Relaxed structures: MgZnSn2O6

One point defect at a time was put into MgZnSn2O6: Mg-on-Zn antisite; Sn-on-Zn antisite; Sn vacancy (site 2 of 2). The perfect cell has 40 atoms. Its lattice was held, and the atoms relaxed.

A neutral Sn vacancy (site 2 of 2) in MgZnSn2O6 (R3), 40-atom cell, spin-polarized, relaxed in PBE (VASP):
{"group": "R3", "cell": {"a": 10.701, "c": 14.305}, "sites": [["Mg", "3a", 0, 0, 0.6621], ["Mg", "9b", 0.1686, 0.8299, 0.9763], ["O", "9b", 0.0019, 0.1522, 0.2461], ["O", "9b", 0.0047, 0.843, 0.7414], ["O", "9b", 0.0089, 0.6743, 0.5765], ["O", "9b", 0.0185, 0.1825, 0.5798], ["O", "9b", 0.0189, 0.3437, 0.0848], ["O", "9b", 0.0251, 0.8423, 0.0811], ["O", "9b", 0.1475, 0.4551, 0.5907], ["O", "9b", 0.1619, 0.6812, 0.0844], ["Sn", "3a", 0, 0, 0.1488], ["Sn", "9b", 0.1638, 0.3352, 0.1849], ["Sn", "9b", 0.1662, 0.82, 0.4808], ["Zn", "3a", 0, 0, 0.3682], ["Zn", "9b", 0.1679, 0.3387, 0.696]]}
